Relaxed structures: MnS2

A uniaxial stress strained MnS2 along [111]. Positive strain is tensile. The atoms and the rest of the lattice relaxed, so that the only stress is the imposed one.

MnS2 (Pa-3), -0.75% uniaxial strain along [111], spin-polarized, relaxed in PBEsol (VASP):
{"group": "R-3", "cell": {"a": 7.706, "c": 9.347}, "sites": [["Mn", "3a", 0, 0, 0], ["Mn", "9e", 0, 0.5, 0], ["S", "6c", 0, 0, 0.3804], ["S", "18f", 0.0076, 0.254, 0.8735]]}

MnS2 (Pa-3), -1.5% uniaxial strain along [111], spin-polarized, relaxed in PBEsol (VASP):
{"group": "R-3", "cell": {"a": 7.724, "c": 9.276}, "sites": [["Mn", "3a", 0, 0, 0], ["Mn", "9e", 0, 0.5, 0], ["S", "6c", 0, 0, 0.3802], ["S", "18f", 0.0079, 0.2544, 0.8739]]}

MnS2 (Pa-3), -2.25% uniaxial strain along [111], spin-polarized, relaxed in PBEsol (VASP):
{"group": "R-3", "cell": {"a": 7.742, "c": 9.205}, "sites": [["Mn", "3a", 0, 0, 0], ["Mn", "9e", 0, 0.5, 0], ["S", "6c", 0, 0, 0.38], ["S", "18f", 0.0081, 0.2547, 0.8742]]}

MnS2 (Pa-3), -2.25% uniaxial strain along [111], other dimensions held, spin-polarized, relaxed in PBEsol (VASP):
{"group": "R-3", "cell": {"a": 7.689, "c": 9.205}, "sites": [["Mn", "3a", 0, 0, 0], ["Mn", "9e", 0, 0.5, 0], ["S", "6c", 0, 0, 0.3801], ["S", "18f", 0.008, 0.2545, 0.874]]}
